Computed properties of Li2AgHF2 (P-3m1)

The starting structure is that of LiF (Fm-3m), with 1/3 of the F replaced by H and 1/3 of the Li replaced by Ag in one ordered arrangement.

How was it computed?
PBEsol: plane-wave DFT, gave the structure
r2SCAN+SOC: meta-GGA DFT, at the PBEsol geometry
SevenNet-l3i5: machine-learned potential, relaxed for itself

Computing times, on virtual CPUs of a shared Intel Xeon (Granite Rapids) server
Method | k-points | One run
PBEsol | 15×15×5 | 26 s on 1 CPU
r2SCAN+SOC | 15×15×5 | 4.9 min on 1 CPU
SevenNet-l3i5 | n/a | under 1 s on 1 CPU
One run is the wall time to compute the 6-atom cell from scratch, at fixed geometry with those k-points, plus any analysis of its bands, orbitals and charges, which differs between methods.

A machine-learned potential finds that this structure, once disturbed, distorts and gains at least 18 meV per atom. The density of states is a broadened average over interpolated bands, and can be 20% or more from the value at the Fermi level itself. The orbitals' densities at the program's own Fermi level add up to more than the PBEsol density of states. Two such values in three are over 10% too low, and some by half.

What does the calculation predict?
Property | PBEsol | r2SCAN+SOC | SevenNet-l3i5
Band gap (eV) | 0.00 | 0.11 | n/a
Formation energy (eV/atom) | −1.403 | n/a | −1.472
Volume per atom (Å³) | 9.97 | n/a | 10.75
Density of states at E_F (states/eV per atom) | 0.08 | n/a | n/a
Highest phonon at Γ (cm⁻¹) | 973 | n/a | 1025

It has no band gap in PBEsol.

What is known of its stability?
At 0 K, PBEsol finds almost no stiffness against one strain.

Where are the atoms?
The crystal is trigonal (P-3m1). Its primitive cell in POSCAR format:
Li2AgHF2
1.0
-1.4547 2.5197 0
-1.4547 -2.5197 0
0 0 8.1606
H Li F Ag
1 2 2 1
Direct
0 0 0
0.6667 0.3333 0.8542
0.3333 0.6667 0.1458
0.6667 0.3333 0.2766
0.3333 0.6667 0.7234
0 0 0.5